Relaxed structures: Na4FeO3

One point defect at a time was put into Na4FeO3: Fe interstitial; H interstitial. The perfect cell has 48 atoms. Its lattice was held, and the atoms relaxed.

Na4FeO3 (Cc), spin-polarized, relaxed in PBEsol:
{"group": "Cc", "cell": {"a": 10.854, "b": 5.748, "c": 8.261, "beta": 114.34}, "sites": [["Fe", "4a", 0.4026, 0.149, 0.7859], ["Na", "4a", 0.0759, 0.2953, 0.6812], ["Na", "4a", 0.1776, 0.1593, 0.4021], ["Na", "4a", 0.2731, 0.3339, 0.0825], ["Na", "4a", 0.4954, 0.3408, 0.4977], ["O", "4a", 0.066, 0.4999, 0.9206], ["O", "4a", 0.2353, 0.0113, 0.6903], ["O", "4a", 0.4477, 0.4435, 0.7388]]}

A neutral Fe interstitial in Na4FeO3 (Cc), 48-atom cell, spin-polarized, relaxed in PBEsol:
49
Lattice="-3.3674 0 7.5435 5.4268 8.6226 -0.0269 -5.4268 8.6226 0.0269" pbc="T T T"
Na -0.134 0.918 0
Na -2.405 10.25 0.013
Na 2.582 7.652 0.571
Fe -2.986 5.304 0.997
Na -0.316 4.285 1.087
Na 0.067 15.552 1.343
O -3.629 8.869 1.395
Na 0.159 9.836 1.405
O 1.765 5.551 1.476
O -1.526 11.793 1.627
O 2.348 12.002 1.567
Na -3.869 11.291 1.692
O -1.483 6.082 1.779
O 3.944 8.887 1.877
Fe -1.949 2.012 2.129
Fe -2.308 7.821 2.102
Fe -2.098 13.499 2.174
Na 0.359 6.645 2.921
Na 0.562 12.54 2.941
O -0.45 2.828 2.961
O -0.878 8.603 3.083
Na -4.99 9.315 3.219
O -0.869 14.359 3.24
Na -1.834 4.674 3.726
Na -2.093 16.189 3.656
Na -1.684 10.654 3.763
Na -4.409 12.548 4.339
Na -4.562 6.662 4.408
Na 0.825 9.528 4.409
Na -1.648 1.607 5.028
Na -1.633 7.464 5.095
O 0.21 11.572 5.065
O 0.053 5.72 5.21
Na -1.445 13.26 5.296
O -5.18 8.73 5.496
O -3.173 5.434 5.604
O 2.344 8.36 5.572
O -3.017 11.323 5.565
Fe 1.27 6.935 5.652
Fe -3.713 3.673 5.85
Fe -3.624 9.637 5.912
Na -1.279 4.873 6.825
Na -6.749 7.632 6.788
O -2.39 2.844 6.912
Na -1.095 10.903 6.9
O -2.411 8.761 7.007
Na -3.746 6.897 7.337
Na -3.69 12.678 7.338
O -2.151 14.23 7.257

A neutral H interstitial in Na4FeO3 (Cc), 48-atom cell, spin-polarized, relaxed in PBEsol:
49
Lattice="-3.3674 0 7.5435 5.4268 8.6226 -0.0269 -5.4268 8.6226 0.0269" pbc="T T T"
Na -0.049 12.437 0.021
Na 2.553 7.644 0.642
Na -2.717 10.553 0.554
Na -2.686 4.834 0.692
Na 0.264 3.71 1.36
O -3.661 8.561 1.351
Na 0.198 9.828 1.372
Na 0.121 15.538 1.359
H 0.077 5.736 1.529
O 1.815 5.654 1.524
O 1.908 11.471 1.451
O -0.914 5.725 1.655
O 3.981 8.91 1.78
O -1.4 11.835 1.804
Fe -2.067 1.98 2.193
Fe -2.073 13.501 2.194
Fe -2.18 8.254 2.282
Na 0.552 12.446 3.032
Na -4.893 9.49 3.081
O -0.736 2.784 3.229
Na 0.596 6.797 3.198
O -0.695 8.65 3.219
O -0.75 14.373 3.18
Na -1.668 4.844 3.717
Na -1.711 10.675 3.823
Na -1.772 16.307 3.763
Na -4.409 6.729 4.288
Na 1 9.629 4.389
Na -4.466 12.469 4.423
Na -1.475 1.675 5.145
Na -1.526 7.479 5.139
O 0.184 11.577 5.189
Na -1.478 13.23 5.176
O 0.165 5.818 5.254
O -5.189 8.629 5.299
O -3.095 5.431 5.503
O 2.294 8.242 5.51
O -3.066 11.242 5.615
Fe -3.722 3.734 5.886
Fe -3.736 9.566 5.929
Fe -3.739 15.172 5.989
Na -1.224 4.876 6.829
Na -6.632 7.718 6.809
Na -1.125 10.611 6.825
O -2.418 2.837 6.895
O -2.425 8.671 6.931
O -2.383 14.375 6.988
Na -3.726 6.85 7.252
Na -3.458 0.861 7.513
